Relaxed structures: Li16Nb2N8O

In Li16Nb2N8O, one N atom in 8 (site 1 of 2) was replaced by C or S. All runs used one cell of 27 atoms, in which the atoms and the lattice relaxed.

C substituting for N (site 1 of 2) in Li16Nb2N8O (R-3), 1 in 8, spin-polarized, relaxed in PBE (VASP):
27
Lattice="5.9929 0 0 -2.9965 -5.19 0 0 3.46 -8.6076" pbc="T T T"
O 2.996 -1.73 -8.59
N 0 0 -8.377
Li 1.094 -1.871 -7.942
Li 3.825 -0.012 -7.942
Li 1.073 1.883 -7.942
Li 2.996 -1.73 -6.57
Nb 0 0 -6.413
Li 2.996 1.73 -6.438
N 0.941 -1.602 -5.777
N 4.135 -0.014 -5.777
N 0.917 1.616 -5.777
Li 1.96 -3.168 -4.947
Li -1.233 -1.909 -4.947
Li 2.27 -0.113 -4.947
Li 0.732 -1.566 -3.68
Li 4.27 0.15 -3.68
Li 0.991 1.417 -3.68
N 2.053 -3.354 -2.832
N -1.118 -1.735 -2.832
N 2.062 -0.101 -2.832
Li 0 -3.46 -2.277
Nb 2.996 -1.73 -2.237
Li 0 0 -1.98
Li 1.844 -3.603 -0.633
Li -0.798 -1.792 -0.633
Li 1.951 0.205 -0.633
C 2.996 -1.73 -0.193

S substituting for N (site 1 of 2) in Li16Nb2N8O (R-3), 1 in 8, spin-polarized, relaxed in PBE (VASP):
27
Lattice="6.0662 0 0 -3.0331 -5.2535 0 0 3.5023 -8.8763" pbc="T T T"
O 3.033 -1.751 -8.873
N 0 0 -8.535
Li 1.217 -1.76 -8.088
Li 3.933 -0.173 -8.088
Li 0.916 1.934 -8.088
Li 3.033 -1.751 -6.672
Nb 0 0 -6.565
Li 3.033 1.751 -6.435
N 0.967 -1.61 -5.96
N 4.189 -0.033 -5.96
N 0.91 1.643 -5.96
Li 2.059 -3.107 -5.068
Li -1.372 -1.917 -5.068
Li 2.346 -0.23 -5.068
Li 0.685 -1.509 -3.883
Li 4.417 0.161 -3.883
Li 0.964 1.348 -3.883
N 2.085 -3.419 -2.947
N -1.114 -1.739 -2.947
N 2.063 -0.096 -2.947
Li 0 -3.502 -2.591
Nb 3.033 -1.751 -2.568
Li 0 0 -2.043
Li 1.799 -3.652 -0.705
Li -0.77 -1.87 -0.705
Li 2.004 0.268 -0.705
S 3.033 -1.751 -0.036
